Crystal record: C10H4Sb2S2 (P21/c)

This crystal was built from C10H4N2S2 (P21/c) by replacing N by Sb.

How was it computed?
The DFT code relaxed the cell in r2SCAN+D3(BJ), with the DFT code's soft PAW datasets, plane waves to 500 eV, Gaussian smearing of 0.1 eV. A copy was also relaxed with rVV10.

Computing times, on virtual CPUs of a shared AMD EPYC server
Method | k-points | One run
r2SCAN+D3(BJ) | 8×3×3 | 2.3 min on 2 CPUs
rVV10 | 8×3×3 | 76 s on 2 CPUs
r2SCAN+D4 | 8×3×3 | 70 s on 2 CPUs
HSE06+D3(BJ) | 8×3×3 | 2.3 min on 8 CPUs
One run is the wall time to compute the 36-atom cell from scratch, at fixed geometry with those k-points, plus any analysis of its bands, orbitals and charges, which differs between methods.

An atom moved by 1.5 Å as the cell relaxed, so its bonds may not be those that it was built with. The cell's proportions changed by 59% as it relaxed. The formation energy's elemental references include diamond-cubic C and the S8 molecule. The density of states is a broadened average over interpolated bands, and can be 20% or more from the value at the Fermi level itself.

Where are the atoms?
The crystal is monoclinic, P21/c (No. 14), with a = 3.488 Å, b = 9.074 Å, c = 17.157 Å, β = 99.2°. Its sites are H 4e (0.849, 0.434, 0.0599), 4e (0.343, 0.601, 0.0927); C 4e (0.452, 0.926, 0.0014), 4e (0.534, 0.334, 0.4290), 4e (0.432, 0.376, 0.3528), 4e (0.750, 0.333, 0.0296), 4e (0.350, 0.685, 0.0488); Sb 4e (0.338, 0.402, 0.2405); S 4e (0.706, 0.175, 0.0838).

What is known of its stability?
In r2SCAN+D3(BJ) it is unstable against its elements.

What does the calculation predict?
Property | r2SCAN+D3(BJ) | rVV10
Formation energy (eV/atom) | 0.414 | 0.353
Volume per atom (Å³) | 14.89 | 15.07
Density of states within 0.4 eV of E_F (states/eV per atom) | 0.09 | 0.10

It has no band gap in r2SCAN+D3(BJ), and the states at the Fermi level are mainly C p and S p. It has none in HSE06+D3(BJ) either.